Relaxed structures: Sb4S3Se3

Biaxial strain was applied to Sb4S3Se3 in the (001) plane. Positive strain is tensile. Indices refer to the conventional cell of the ordered crystal (Pm). The atoms and the rest of the lattice relaxed, so that the only stress is the imposed one.

Sb4S3Se3 (Pm), -1.2% biaxial strain in the (001) plane, relaxed in PBE+D3(BJ) (VASP):
{"group": "Pm", "cell": {"a": 10.996, "b": 3.868, "c": 11.539, "beta": 91.01}, "sites": [["S", "1a", 0.3008, 0, 0.2912], ["S", "1a", 0.6203, 0, 0.4564], ["S", "1a", 0.9434, 0, 0.6136], ["S", "1b", 0.05, 0.5, 0.3696], ["S", "1b", 0.45, 0.5, 0.8751], ["S", "1b", 0.808, 0.5, 0.2103], ["Sb", "1a", 0.1652, 0, 0.4721], ["Sb", "1a", 0.3385, 0, 0.9769], ["Sb", "1a", 0.5386, 0, 0.6578], ["Sb", "1a", 0.9644, 0, 0.1552], ["Sb", "1b", 0.0392, 0.5, 0.8403], ["Sb", "1b", 0.457, 0.5, 0.3536], ["Sb", "1b", 0.6744, 0.5, 0.0255], ["Sb", "1b", 0.8275, 0.5, 0.5134], ["Se", "1a", 0.2026, 0, 0.7744], ["Se", "1a", 0.5521, 0, 0.1396], ["Se", "1a", 0.8644, 0, 0.9446], ["Se", "1b", 0.1363, 0.5, 0.0521], ["Se", "1b", 0.3592, 0.5, 0.561], ["Se", "1b", 0.7082, 0.5, 0.7174]]}

Sb4S3Se3 (Pm), +1.2% biaxial strain in the (001) plane, relaxed in PBE+D3(BJ) (VASP):
{"group": "Pm", "cell": {"a": 11.264, "b": 3.962, "c": 11.28, "beta": 90.92}, "sites": [["S", "1a", 0.3041, 0, 0.2908], ["S", "1a", 0.6157, 0, 0.4514], ["S", "1a", 0.9382, 0, 0.6112], ["S", "1b", 0.0554, 0.5, 0.3731], ["S", "1b", 0.4431, 0.5, 0.8791], ["S", "1b", 0.811, 0.5, 0.2093], ["Sb", "1a", 0.1684, 0, 0.4722], ["Sb", "1a", 0.3383, 0, 0.9811], ["Sb", "1a", 0.5379, 0, 0.6569], ["Sb", "1a", 0.9637, 0, 0.1544], ["Sb", "1b", 0.0404, 0.5, 0.8408], ["Sb", "1b", 0.4569, 0.5, 0.3528], ["Sb", "1b", 0.678, 0.5, 0.0239], ["Sb", "1b", 0.828, 0.5, 0.5124], ["Se", "1a", 0.1997, 0, 0.7772], ["Se", "1a", 0.5582, 0, 0.1361], ["Se", "1a", 0.8665, 0, 0.9401], ["Se", "1b", 0.1321, 0.5, 0.0571], ["Se", "1b", 0.3616, 0.5, 0.5641], ["Se", "1b", 0.7028, 0.5, 0.716]]}

Sb4S3Se3 (Pm), +2.4% biaxial strain in the (001) plane, relaxed in PBE+D3(BJ) (VASP):
{"group": "Pm", "cell": {"a": 11.169, "b": 4.009, "c": 11.397, "beta": 90.89}, "sites": [["S", "1a", 0.2907, 0, 0.3058], ["S", "1a", 0.4491, 0, 0.613], ["S", "1a", 0.6096, 0, 0.9358], ["S", "1b", 0.2091, 0.5, 0.8125], ["S", "1b", 0.3752, 0.5, 0.0583], ["S", "1b", 0.881, 0.5, 0.44], ["Sb", "1a", 0.1542, 0, 0.9636], ["Sb", "1a", 0.4718, 0, 0.1703], ["Sb", "1a", 0.6566, 0, 0.5373], ["Sb", "1a", 0.9823, 0, 0.3381], ["Sb", "1b", 0.0237, 0.5, 0.68], ["Sb", "1b", 0.3525, 0.5, 0.4572], ["Sb", "1b", 0.5123, 0.5, 0.8281], ["Sb", "1b", 0.841, 0.5, 0.0405], ["Se", "1a", 0.1338, 0, 0.5607], ["Se", "1a", 0.7787, 0, 0.1979], ["Se", "1a", 0.9382, 0, 0.8678], ["Se", "1b", 0.0596, 0.5, 0.1296], ["Se", "1b", 0.5656, 0.5, 0.3632], ["Se", "1b", 0.7151, 0.5, 0.7001]]}

Sb4S3Se3 (Pm), +2.4% biaxial strain in the (001) plane, other dimensions held, relaxed in PBE+D3(BJ) (VASP):
{"group": "Pm", "cell": {"a": 11.397, "b": 4.009, "c": 11.415, "beta": 90.99}, "sites": [["S", "1a", 0.3061, 0, 0.2936], ["S", "1a", 0.6134, 0, 0.4513], ["S", "1a", 0.9371, 0, 0.6093], ["S", "1b", 0.0576, 0.5, 0.3744], ["S", "1b", 0.4415, 0.5, 0.8799], ["S", "1b", 0.8138, 0.5, 0.2071], ["Sb", "1a", 0.1693, 0, 0.4694], ["Sb", "1a", 0.3382, 0, 0.9779], ["Sb", "1a", 0.5374, 0, 0.6541], ["Sb", "1a", 0.9642, 0, 0.1513], ["Sb", "1b", 0.0399, 0.5, 0.844], ["Sb", "1b", 0.4569, 0.5, 0.3556], ["Sb", "1b", 0.6789, 0.5, 0.0273], ["Sb", "1b", 0.8277, 0.5, 0.5153], ["Se", "1a", 0.1969, 0, 0.78], ["Se", "1a", 0.5592, 0, 0.1344], ["Se", "1a", 0.8675, 0, 0.9403], ["Se", "1b", 0.1307, 0.5, 0.0573], ["Se", "1b", 0.3631, 0.5, 0.5642], ["Se", "1b", 0.7006, 0.5, 0.7132]]}
